Relaxed structures: BiSb3Te6

Films of BiSb3Te6 were cut with (010) or (100) faces. Each has the bulk's composition, and bare surfaces. Indices refer to the conventional cell of the ordered crystal (Imm2). The in-plane lattice was held at the bulk's, and all atoms relaxed.

BiSb3Te6 (Imm2), relaxed in PBEsol:
{"group": "Imm2", "cell": {"a": 4.337, "b": 6.275, "c": 22.853}, "sites": [["Bi", "2b", 0, 0.5, 0.9003], ["Sb", "2b", 0, 0.5, 0.1024], ["Sb", "2b", 0, 0.5, 0.3006], ["Sb", "2b", 0, 0.5, 0.6968], ["Te", "2a", 0, 0, 0.1051], ["Te", "2a", 0, 0, 0.3007], ["Te", "2a", 0, 0, 0.5034], ["Te", "2a", 0, 0, 0.6974], ["Te", "2a", 0, 0, 0.8932], ["Te", "2b", 0, 0.5, 0.5002]]}

The (010) surface of BiSb3Te6 (Imm2), 12.6 Å film, relaxed in r2SCAN:
40
Lattice="23.0878 0 0 0 4.4157 0 0 0 22.4153" pbc="T T F"
Te 10.359 0 2.876
Te 8.138 2.208 4.298
Te 11.289 0 5.393
Sb 6.469 0 5.517
Te 3.883 2.208 5.95
Te 14.612 2.208 6.39
Sb 9.716 2.208 6.635
Sb 16.7 0 6.847
Bi 2.17 0 6.991
Te 18.868 2.208 7.488
Te 7.259 0 8.222
Sb 21.301 0 8.213
Te 0.107 2.208 8.813
Te 11.596 0 9.013
Sb 5.263 2.208 9.245
Bi 13.609 2.208 9.159
Te 3.223 0 9.736
Te 16.181 0 9.684
Sb 18.267 2.208 10.361
Te 20.323 0 10.859
Te 8.779 2.208 11.556
Sb 6.723 0 12.054
Te 4.637 2.208 12.732
Te 14.767 2.208 12.68
Sb 16.807 0 13.171
Bi 2.065 0 13.256
Te 0.052 2.208 13.403
Te 11.651 0 13.602
Sb 9.758 2.208 14.202
Te 18.803 2.208 14.194
Te 7.324 0 14.927
Bi 13.713 2.208 15.425
Sb 5.156 2.208 15.569
Sb 21.26 0 15.78
Te 3.068 0 16.025
Te 15.427 0 16.465
Sb 18.013 2.208 16.898
Te 22.833 2.208 17.022
Te 19.682 0 18.117
Te 21.903 2.208 19.54

The (010) surface of BiSb3Te6 (Imm2), 12.6 Å film, relaxed in PBEsol:
40
Lattice="22.8055 0 0 0 4.3475 0 0 0 22.4153" pbc="T T F"
Te 10.447 0 3.399
Te 8.286 2.174 4.528
Sb 6.492 0 5.565
Te 11.246 0 6.01
Te 4.003 2.174 6.381
Te 14.361 2.174 6.477
Sb 16.454 0 6.926
Bi 2.055 0 7.149
Sb 9.555 2.174 7.1
Te 18.624 2.174 7.59
Te 7.178 0 8.348
Sb 20.933 0 8.32
Te 0.104 2.174 8.879
Sb 5.17 2.174 9.268
Bi 13.42 2.174 9.306
Te 11.333 0 9.369
Te 15.887 0 9.741
Te 3.114 0 9.898
Sb 17.969 2.174 10.501
Te 20.02 0 11.019
Te 8.617 2.174 11.396
Sb 6.566 0 11.914
Te 14.516 2.174 12.518
Te 4.484 2.174 12.675
Te 22.736 2.174 13.046
Bi 2.017 0 13.109
Sb 16.573 0 13.147
Te 11.507 0 13.536
Sb 9.53 2.174 14.095
Te 18.581 2.174 14.068
Te 7.222 0 14.826
Sb 20.958 0 15.316
Bi 13.458 2.174 15.266
Sb 5.051 2.174 15.489
Te 2.959 0 15.938
Te 15.406 0 16.035
Te 22.649 2.174 16.405
Sb 17.895 2.174 16.85
Te 19.688 0 17.887
Te 21.85 2.174 19.016

The (100) surface of BiSb3Te6 (Imm2), 8.7 Å film, relaxed in r2SCAN:
40
Lattice="6.3734 0 0 0 23.0878 0 0 0 19.5267" pbc="T T F"
Sb 0 8.263 5.648
Te 3.187 8.311 5.701
Te 3.187 14.421 6.416
Te 0 22.798 6.365
Te 3.187 4.247 6.514
Te 3.187 11.016 6.492
Te 0 10.778 6.844
Sb 0 4.151 6.857
Bi 0 14.001 6.865
Te 3.187 19.314 6.948
Sb 0 20.07 6.982
Te 3.187 0.065 7.116
Sb 3.187 6.623 8.133
Te 0 6.68 8.16
Sb 3.187 16.434 8.426
Te 0 16.608 8.465
Sb 3.187 21.139 9.091
Te 0 2.56 9.23
Bi 3.187 2.467 9.538
Te 0 20.935 9.642
Te 3.187 9.391 9.885
Bi 0 14.011 9.988
Te 3.187 14.104 10.296
Sb 0 9.595 10.436
Sb 0 4.89 11.101
Te 3.187 5.064 11.062
Sb 0 18.167 11.394
Te 3.187 18.224 11.367
Te 0 11.609 12.41
Sb 3.187 8.526 12.545
Te 0 7.77 12.579
Bi 3.187 2.457 12.661
Sb 3.187 15.695 12.67
Te 3.187 22.321 12.683
Te 0 15.79 13.013
Te 0 22.56 13.035
Te 0 2.877 13.111
Te 3.187 11.254 13.162
Te 0 19.855 13.826
Sb 3.187 19.807 13.879

The (100) surface of BiSb3Te6 (Imm2), 8.7 Å film, relaxed in PBEsol:
40
Lattice="6.276 0 0 0 22.8055 0 0 0 19.5267" pbc="T T F"
Sb 0 7.895 6.003
Te 3.138 7.974 5.965
Te 3.138 13.956 6.306
Te 3.138 10.794 6.587
Te 3.138 4.162 6.739
Bi 0 13.744 6.774
Te 0 0.014 6.892
Te 0 10.564 6.956
Sb 0 4.079 7.094
Te 3.138 19.282 7.057
Sb 0 19.939 7.082
Te 3.138 0.232 7.495
Sb 3.138 16.261 8.111
Te 0 16.502 8.084
Sb 3.138 6.538 8.48
Te 0 6.556 8.607
Sb 3.138 20.9 9.415
Te 0 2.568 9.522
Bi 3.138 2.533 9.644
Te 3.138 9.353 9.761
Te 0 20.755 9.766
Bi 0 13.936 9.882
Te 3.138 13.971 10.004
Sb 0 9.497 10.112
Te 3.138 17.959 10.919
Sb 0 17.941 11.046
Sb 0 4.858 11.416
Te 3.138 5.099 11.443
Te 0 11.635 12.032
Sb 3.138 8.537 12.445
Sb 3.138 15.482 12.433
Te 0 7.879 12.47
Te 3.138 11.417 12.634
Te 3.138 21.966 12.571
Bi 3.138 2.342 12.752
Te 0 15.565 12.788
Te 0 22.197 12.94
Te 0 2.553 13.221
Sb 3.138 19.298 13.524
Te 0 19.376 13.562
